Computed properties of RhPt3Zn4 (P4/mmm)

The starting structure is a calculated one from the Alexandria database (agm005918864).

The geometry is from r2SCAN (our DFT code, 500 eV cutoff) under symmetry constraints. Values from PBEsol (our DFT code), the machine-learned potential SevenNet-0 and the hybrid HSE06 (our DFT code) follow a separate relaxation.

Computing times, on virtual CPUs of a shared AMD EPYC server
Method | k-points | One run
r2SCAN (our DFT code) | 9×9×7 | 46 s on 1 CPU
r2SCAN (VASP) | 9×9×7 | not given
PBEsol (our DFT code) | 9×9×7 | 37 s on 1 CPU
OFR2 (VASP) | 9×9×7 | not given
r2SCAN+SOC (our DFT code) | 9×9×7 | 69 s on 2 CPUs
HSE06 (our DFT code) | 9×9×7 | 53 s on 8 CPUs
HISS (our DFT code) | 9×9×7 | 52 s on 8 CPUs
SevenNet-0 | n/a | under 1 s on 1 CPU
One run is the wall time to compute the 8-atom cell from scratch, at fixed geometry with those k-points, plus any analysis of its bands, orbitals and charges, which differs between methods.

HSE06 tends to make a metal's bands too wide and its moments too large, so a GGA is often nearer to measurement. The density of states is a broadened average over interpolated bands, and can be 20% or more from the value at the Fermi level itself. The k-mesh alone can make changes of about 3% in the density of states, so its trend here is hardly resolved.

data_RhPt3Zn4
_symmetry_space_group_name_H-M 'P4/mmm'
_symmetry_Int_Tables_number 123
_cell_length_a 4.276
_cell_length_b 4.276
_cell_length_c 6.062
_cell_angle_alpha 90
_cell_angle_beta 90
_cell_angle_gamma 90
loop_
_atom_site_label
_atom_site_fract_x
_atom_site_fract_y
_atom_site_fract_z
Zn1 0 0.5 0.2455
Rh1 0 0 0
Pt1 0 0 0.5
Pt2 0.5 0.5 0
Pt3 0.5 0.5 0.5

At 0 K, PBEsol finds no imaginary vibration at the zone centre.

Method | Formation energy (eV/atom) | Bulk modulus (GPa) | Density of states within 0.4 eV of E_F (states/eV per atom) | Shear modulus (GPa)
r2SCAN | −0.591 | n/a | 0.23 | n/a
PBEsol | −0.527 | 205 | 0.25 | 58
SevenNet-0 | −0.531 | 163 | n/a | 17
HSE06 | −0.699 | 188 | 0.16 | 69